Relaxed structures: CuIn5

Films of CuIn5 with (100) faces were cut to different thicknesses. Each has the bulk's composition, and bare surfaces. The in-plane lattice was held at the bulk's, and all atoms relaxed.

The (100) surface of CuIn5 (I4/mcm), 3.5 Å film, relaxed in r2SCAN:
12
Lattice="11.404 0 0 0 7.0054 0 0 0 15.1425" pbc="T T F"
In 4.098 1.206 6.731
In 7.306 1.206 6.731
In 1.604 5.8 6.731
In 9.8 5.8 6.731
In 0 3.503 7.571
Cu 2.851 3.503 7.571
In 5.702 3.503 7.571
Cu 8.553 3.503 7.571
In 1.604 1.206 8.411
In 9.8 1.206 8.411
In 4.098 5.8 8.411
In 7.306 5.8 8.411

The (100) surface of CuIn5 (I4/mcm), 3.5 Å film, relaxed in PBEsol:
12
Lattice="11.3944 0 0 0 6.9288 0 0 0 15.1425" pbc="T T F"
In 4.093 1.189 6.722
In 7.302 1.189 6.722
In 1.604 5.74 6.722
In 9.79 5.74 6.722
In 0 3.464 7.571
Cu 2.849 3.464 7.571
In 5.697 3.464 7.571
Cu 8.546 3.464 7.571
In 1.604 1.189 8.421
In 9.79 1.189 8.421
In 4.093 5.74 8.421
In 7.302 5.74 8.421

The (100) surface of CuIn5 (I4/mcm), 7.0 Å film, relaxed in r2SCAN:
24
Lattice="11.404 0 0 0 7.0054 0 0 0 18.618" pbc="T T F"
In 3.928 1.111 6.629
In 7.476 1.111 6.629
In 1.774 5.894 6.629
In 9.63 5.894 6.629
In 0 3.434 7.109
In 5.702 3.571 7.109
Cu 2.851 3.503 7.801
Cu 8.553 3.503 7.801
In 1.497 1.199 8.743
In 9.907 1.199 8.743
In 4.205 5.806 8.743
In 7.199 5.806 8.743
In 4.205 2.304 9.875
In 7.199 2.304 9.875
In 1.497 4.702 9.875
In 9.907 4.702 9.875
Cu 2.851 0 10.817
Cu 8.553 0 10.817
In 5.702 0.069 11.509
In 0 6.937 11.509
In 1.774 2.392 11.989
In 9.63 2.392 11.989
In 3.928 4.614 11.989
In 7.476 4.614 11.989

The (100) surface of CuIn5 (I4/mcm), 7.0 Å film, relaxed in PBEsol:
24
Lattice="11.3944 0 0 0 6.9288 0 0 0 18.618" pbc="T T F"
In 3.943 1.099 6.657
In 7.451 1.099 6.657
In 1.754 5.83 6.657
In 9.64 5.83 6.657
In 0 3.35 7.093
In 5.697 3.579 7.093
Cu 2.849 3.464 7.781
Cu 8.546 3.464 7.781
In 1.494 1.178 8.772
In 9.901 1.178 8.772
In 4.203 5.75 8.772
In 7.191 5.75 8.772
In 4.203 2.286 9.846
In 7.191 2.286 9.846
In 1.494 4.643 9.846
In 9.901 4.643 9.846
Cu 2.849 0 10.837
Cu 8.546 0 10.837
In 5.697 0.115 11.525
In 0 6.814 11.525
In 1.754 2.365 11.961
In 9.64 2.365 11.961
In 3.943 4.564 11.961
In 7.451 4.564 11.961

The (100) surface of CuIn5 (I4/mcm), 10.4 Å film, relaxed in r2SCAN:
36
Lattice="11.404 0 0 0 7.0054 0 0 0 22.0935" pbc="T T F"
In 3.925 1.244 6.381
In 7.479 1.244 6.381
In 1.777 5.761 6.381
In 9.627 5.761 6.381
In 0 3.499 7.454
In 5.702 3.507 7.454
Cu 2.851 3.503 7.801
Cu 8.553 3.503 7.801
In 1.575 1.042 8.503
In 9.829 1.042 8.503
In 4.127 5.963 8.503
In 7.277 5.963 8.503
In 4.081 2.378 9.995
In 7.323 2.378 9.995
In 1.621 4.627 9.995
In 9.783 4.627 9.995
In 0 0 11.047
Cu 2.851 0 11.047
In 5.702 0 11.047
Cu 8.553 0 11.047
In 1.621 2.378 12.098
In 9.783 2.378 12.098
In 4.081 4.627 12.098
In 7.323 4.627 12.098
In 4.127 1.042 13.591
In 7.277 1.042 13.591
In 1.575 5.963 13.591
In 9.829 5.963 13.591
Cu 2.851 3.503 14.292
Cu 8.553 3.503 14.292
In 0 3.507 14.64
In 5.702 3.499 14.64
In 1.777 1.244 15.713
In 9.627 1.244 15.713
In 3.925 5.761 15.713
In 7.479 5.761 15.713

The (100) surface of CuIn5 (I4/mcm), 10.4 Å film, relaxed in PBEsol:
36
Lattice="11.3944 0 0 0 6.9288 0 0 0 22.0935" pbc="T T F"
In 3.981 1.209 6.526
In 7.413 1.209 6.526
In 1.716 5.72 6.526
In 9.678 5.72 6.526
In 0 3.385 7.429
In 5.697 3.543 7.429
Cu 2.849 3.464 7.817
Cu 8.546 3.464 7.817
In 1.588 1.056 8.605
In 9.807 1.056 8.605
In 4.109 5.873 8.605
In 7.285 5.873 8.605
In 4.11 2.375 9.993
In 7.284 2.375 9.993
In 1.587 4.554 9.993
In 9.808 4.554 9.993
In 0 0 11.047
Cu 2.849 0 11.047
In 5.697 0 11.047
Cu 8.546 0 11.047
In 1.587 2.375 12.101
In 9.808 2.375 12.101
In 4.11 4.554 12.101
In 7.284 4.554 12.101
In 4.109 1.056 13.489
In 7.285 1.056 13.489
In 1.588 5.873 13.489
In 9.807 5.873 13.489
Cu 2.849 3.464 14.277
Cu 8.546 3.464 14.277
In 5.697 3.385 14.665
In 0 3.543 14.665
In 1.716 1.209 15.568
In 9.678 1.209 15.568
In 3.981 5.72 15.568
In 7.413 5.72 15.568
